Relaxed structures: BeVMn

Films of BeVMn with (010) faces were cut to different thicknesses. Each has the bulk's composition, and bare surfaces. Indices refer to the conventional cell of the ordered crystal (Ama2). On the hexagonal axes of the simpler crystal in which Be and Mn aren't told apart, (010) is of the type {10-10}. The in-plane lattice was held at the bulk's, and all atoms relaxed.

The (010) surface of BeVMn (Ama2), 3.9 Å film, relaxed in PBEsol (Quantum ESPRESSO) (doubtful):
12
Lattice="4.4714 0 0 0 7.2725 0 0 0 15.6042" pbc="T T F"
Mn 2.509 5.454 6.402
V 4.404 4.105 6.697
V 4.404 6.804 6.697
Be 3.284 1.818 7.148
Mn 0.981 1.818 7.597
Be 2.303 0 7.802
Be 2.303 3.636 7.802
Mn 0.981 5.454 8.007
Be 3.284 5.454 8.456
V 4.404 0.469 8.907
V 4.404 3.168 8.907
Mn 2.509 1.818 9.202

The (010) surface of BeVMn (Ama2), 7.7 Å film, relaxed in PBEsol (Quantum ESPRESSO) (doubtful):
24
Lattice="4.4714 0 0 0 7.2725 0 0 0 19.4621" pbc="T T F"
Mn 1.871 5.454 6.485
V 0.116 4.038 6.714
V 0.116 6.871 6.714
Mn 1.091 1.818 7.185
Be 3.398 1.818 7.193
Be 2.324 3.66 7.805
Be 2.324 7.248 7.805
Be 3.328 5.454 8.432
Mn 1.084 5.454 8.524
V 0.026 0.414 9.072
Mn 2.182 1.818 9.06
V 0.026 3.222 9.072
V 2.261 4.05 10.39
Mn 4.417 5.454 10.402
V 2.261 6.859 10.39
Mn 3.32 1.818 10.938
Be 1.092 1.818 11.03
Be 0.088 0.024 11.657
Be 0.088 3.612 11.657
Be 1.163 5.454 12.27
Mn 3.327 5.454 12.277
V 2.352 0.401 12.748
V 2.352 3.235 12.748
Mn 4.106 1.818 12.977

The (010) surface of BeVMn (Ama2), 11.6 Å film, relaxed in PBEsol (Quantum ESPRESSO) (doubtful):
36
Lattice="4.4714 0 0 0 7.2725 0 0 0 23.32" pbc="T T F"
Mn 1.878 5.454 6.495
V 0.124 4.029 6.713
V 0.124 6.88 6.713
Mn 1.095 1.818 7.203
Be 3.4 1.818 7.207
Be 2.322 3.654 7.821
Be 2.322 7.254 7.821
Be 3.326 5.454 8.423
Mn 1.086 5.454 8.516
V 0.03 0.419 9.067
Mn 2.201 1.818 9.101
V 0.03 3.217 9.067
V 2.266 4.054 10.381
Mn 4.409 5.454 10.378
V 2.266 6.855 10.381
Be 1.08 1.818 11.027
Mn 3.295 1.818 11.007
Be 0.049 0 11.66
Be 0.049 3.636 11.66
Be 1.08 5.454 12.293
Mn 3.295 5.454 12.313
V 2.266 0.418 12.939
Mn 4.409 1.818 12.942
V 2.266 3.219 12.939
Mn 2.201 5.454 14.219
V 0.03 4.055 14.253
V 0.03 6.853 14.253
Mn 1.086 1.818 14.804
Be 3.326 1.818 14.897
Be 2.322 0.018 15.499
Be 2.322 3.618 15.499
Mn 1.095 5.454 16.117
Be 3.4 5.454 16.113
V 0.124 0.392 16.607
V 0.124 3.244 16.607
Mn 1.878 1.818 16.825
